Ta2RuCoSi2 (R-3m)

The starting structure is that of CoSi2 (Fm-3m), with half of the Co replaced by Ru and half of the Si replaced by Ta in one ordered arrangement.

The geometry is from r2SCAN (our DFT code, 500 eV cutoff) under symmetry constraints. Single-point runs followed with the hybrid HSE06 (our DFT code). Values from PBEsol (our DFT code) and the machine-learned potential PET-OMat-S follow a separate relaxation.

Computing times, on virtual CPUs of a shared AMD EPYC server
Method | k-points | One run
r2SCAN (our DFT code) | 10×10×10 | 60 s on 1 CPU
r2SCAN (VASP) | 10×10×10 | not given
PBEsol (our DFT code) | 10×10×10 | 38 s on 1 CPU
r2SCAN+rVV10 (our DFT code) | 10×10×10 | 42 s on 1 CPU
HSE06 (our DFT code) | 10×10×10 | 74 s on 12 CPUs
HISS+SOC (our DFT code) | 10×10×10 | 5.4 min on 16 CPUs
PET-OMat-S | n/a | under 1 s on 1 CPU
One run is the wall time to compute the 6-atom cell from scratch, at fixed geometry with those k-points, plus any analysis of its bands, orbitals and charges, which differs between methods.

The properties listed below are for a state with no moment on Co. HSE06 tends to make a metal's bands too wide and its moments too large, so a GGA is often nearer to measurement. The density of states is a broadened average over interpolated bands, and can be 20% or more from the value at the Fermi level itself.

Property | r2SCAN | HSE06 | PBEsol | PET-OMat-S
Formation energy (eV/atom) | −0.145 | n/a | −0.179 | −0.215
Volume per atom (Å³) | 16.15 | n/a | 15.95 | 16.32
Bulk modulus (GPa) | n/a | n/a | 199 | 183
Density of states at E_F (states/eV per atom) | 0.80 | 0.72 | 0.80 | n/a
Shear modulus (GPa) | n/a | n/a | 41 | 67
Highest phonon at Γ (cm⁻¹) | n/a | n/a | 330 | 321

It has no band gap in r2SCAN. It has none in HSE06 or HISS+SOC either.

At 0 K, PBEsol finds no imaginary vibration at the zone centre.

{"space_group": "R-3m (No. 166, hexagonal axes)", "abc_angstrom": [3.931, 3.931, 21.719], "angles": [90, 90, 120], "sites": [["Si", "6c", 0, 0, 0.3805], ["Co", "3b", 0, 0, 0.5], ["Ru", "3a", 0, 0, 0], ["Ta", "6c", 0, 0, 0.1199]]}